Relaxed structures: NaNO2

In NaNO2, one O atom in 16 was replaced by C, F or P. All runs used one cell of 32 atoms, in which the atoms and the lattice relaxed.

C substituting for O in NaNO2 (Imm2), 1 in 16, relaxed in r2SCAN (VASP):
32
Lattice="-5.4013 0 5.2962 5.6375 0 5.5398 0.1181 6.9741 5.418" pbc="T T T"
O -0.001 0.055 1.083
Na 0.497 1.744 2.816
C -2.203 1.744 3.636
O 0.141 3.621 4.376
N -4.703 0.049 5.325
Na -2.131 3.514 5.442
N 0.824 3.587 5.439
O 0.129 3.515 6.497
O 2.75 1.744 6.832
O -2.662 1.744 7.044
O -2.571 5.259 7.034
O 2.948 5.202 7.156
N 3.14 1.744 8.034
N -1.956 1.744 8.095
Na 0.535 1.744 8.057
N -1.867 5.24 8.09
Na 0.692 5.203 8.14
N 3.652 5.221 8.212
O -2.618 1.744 9.171
O -2.539 5.246 9.158
O 2.98 5.215 9.28
O 0.261 0.071 9.79
O 0.261 3.416 9.79
O 0.259 6.841 9.794
Na -2.031 3.52 10.758
N 0.935 3.438 10.865
Na -2.013 6.948 10.86
N 0.942 6.874 10.857
Na 3.489 6.942 10.88
O 0.236 3.432 11.919
O 0.247 6.946 11.915
Na 0.81 5.258 13.558

C substituting for O in NaNO2 (Imm2), 1 in 16, relaxed in PBEsol (VASP):
32
Lattice="-5.424 0 5.3059 5.6891 0 5.5784 0.1326 7.1377 5.4421" pbc="T T T"
O 0.007 0.069 1.082
Na 0.518 1.784 2.84
C -2.131 1.784 3.649
O 0.161 3.719 4.402
N -4.723 0.067 5.329
Na -2.14 3.587 5.441
N 0.842 3.664 5.466
O 0.148 3.595 6.526
O 2.782 1.784 6.91
O -2.662 1.784 7.076
O -2.572 5.372 7.057
O 2.984 5.335 7.194
N -1.955 1.784 8.126
Na 0.522 1.784 8.08
N 3.211 1.784 8.093
N -1.865 5.356 8.112
Na 0.7 5.326 8.176
N 3.691 5.351 8.249
O -2.614 1.784 9.206
O -2.531 5.364 9.186
O 3.025 5.343 9.322
O 0.288 0.083 9.834
O 0.288 3.485 9.834
O 0.294 6.988 9.844
Na -2.034 3.598 10.81
N 0.966 3.502 10.908
N 0.975 7.043 10.908
Na -2.007 7.119 10.884
Na 3.523 7.108 10.947
O 0.272 3.5 11.966
O 0.28 7.112 11.968
Na 0.833 5.381 13.619

F substituting for O in NaNO2 (Imm2), 1 in 16, spin-polarized, relaxed in r2SCAN (VASP):
32
Lattice="-5.5743 0 5.4577 5.4567 0 5.3372 -0.0588 6.9326 5.3975" pbc="T T T"
O -0.036 0.024 1.092
Na 0.545 1.733 2.751
O -0.063 0.022 4.363
O -0.063 3.444 4.363
N 0.639 0.017 5.418
Na -2.366 0.072 5.355
Na -2.366 3.394 5.355
N 0.639 3.449 5.418
O -0.03 0.052 6.49
O -0.03 3.415 6.49
O 2.749 1.733 6.872
O 2.68 5.216 6.949
O -2.836 5.183 7.009
O -2.801 1.733 7.117
N 3.517 1.733 7.782
N 3.347 5.178 8.02
N -2.168 5.221 8.081
Na 0.379 5.21 8.096
N -2.116 1.733 8.175
Na 0.431 1.733 8.238
O -2.877 5.236 9.132
O 2.639 5.163 9.072
O -2.807 1.733 9.243
F 2.396 1.733 9.373
O -0.142 3.543 9.765
Na -2.394 3.584 10.741
Na 3.122 6.815 10.681
N 0.541 3.52 10.829
N -4.974 6.879 10.889
O -0.153 3.442 11.887
Na 0.32 5.189 13.493
O -0.201 6.856 15.162

F substituting for O in NaNO2 (Imm2), 1 in 16, spin-polarized, relaxed in PBEsol (VASP):
32
Lattice="-5.5961 0 5.4806 5.4853 0 5.3671 -0.0554 7.1042 5.4239" pbc="T T T"
O -0.03 0.023 1.093
Na 0.546 1.776 2.762
O -0.051 0.02 4.391
O -0.051 3.532 4.391
N 0.646 0.022 5.45
Na -2.379 0.069 5.37
Na -2.379 3.483 5.37
N 0.646 3.531 5.45
O -0.027 0.055 6.521
O -0.027 3.497 6.521
O 2.786 1.776 6.923
O -2.845 5.316 7.043
O 2.696 5.34 6.986
O -2.802 1.776 7.151
N 3.538 1.776 7.855
Na 0.374 5.34 8.138
N 3.364 5.304 8.059
N -2.176 5.352 8.115
N -2.119 1.776 8.212
Na 0.413 1.776 8.273
O 2.658 5.299 9.114
O -2.883 5.358 9.17
O -2.809 1.776 9.281
F 2.437 1.776 9.392
O -0.13 3.627 9.815
Na 3.13 6.985 10.738
Na -2.41 3.671 10.795
N 0.552 3.59 10.882
N -4.988 7.066 10.939
O -0.141 3.529 11.941
Na 0.318 5.317 13.561
O -0.186 7.029 15.239

P substituting for O in NaNO2 (Imm2), 1 in 16, spin-polarized, relaxed in r2SCAN (VASP):
32
Lattice="-5.5813 0 5.4552 5.6496 0 5.5253 0.0342 7.0799 5.4903" pbc="T T T"
Na 0.672 1.77 2.704
P -2.046 1.77 3.557
O 0.067 3.704 4.481
N -4.87 0.002 5.486
N 0.725 3.727 5.561
Na -2.284 3.7 5.673
O 2.638 1.77 6.566
O 0.013 3.599 6.607
O 0.074 7.076 6.596
O -2.752 1.77 7.109
O -2.735 5.383 7.24
O 2.88 5.237 7.275
N 2.655 1.77 7.839
N -2.081 1.77 8.188
Na 0.318 1.77 8.217
N -2.033 5.345 8.295
Na 0.582 5.264 8.291
N 3.583 5.275 8.33
O -2.771 1.77 9.241
O -2.711 5.328 9.362
O 2.905 5.291 9.397
O 0.077 0.043 9.956
O 0.077 3.497 9.956
O 0.101 6.916 9.971
Na -2.224 3.601 10.928
N 0.779 3.538 11.012
Na 3.391 7.019 10.963
N 0.759 6.893 11.051
Na -2.25 6.92 11.163
O 0.108 3.544 12.086
O 0.047 7.021 12.098
Na 0.616 5.355 13.781

P substituting for O in NaNO2 (Imm2), 1 in 16, spin-polarized, relaxed in PBEsol (VASP):
32
Lattice="-5.5205 0 5.4458 5.5861 0 5.5138 0.0328 7.2153 5.4798" pbc="T T T"
O 0.049 0.046 1.056
Na 0.657 1.804 2.675
P -2.032 1.804 3.903
O -0.02 0.028 4.375
O -0.02 3.58 4.375
N -4.78 0.006 5.431
N 0.687 0.014 5.446
Na 3.3 0.018 5.424
N 0.687 3.593 5.446
Na -2.289 3.931 5.765
O -0.006 3.632 6.526
O 2.72 1.804 6.786
O -2.679 1.804 7.086
O 2.786 5.183 7.291
O -2.767 5.639 7.257
N 2.96 1.804 8.008
Na 0.397 1.804 8.1
N -2.009 1.804 8.169
Na 0.491 5.391 8.242
N 3.497 5.319 8.337
N -2.056 5.504 8.303
O -2.71 1.804 9.223
O -2.726 5.383 9.369
O 2.827 5.439 9.403
O 0.119 0.056 9.874
O 0.119 3.551 9.874
Na -2.22 3.59 10.87
N 0.806 3.601 10.945
Na -2.256 6.892 11.245
O 0.115 3.561 12.016
O 0.026 7.191 12.006
Na 0.524 5.432 13.721
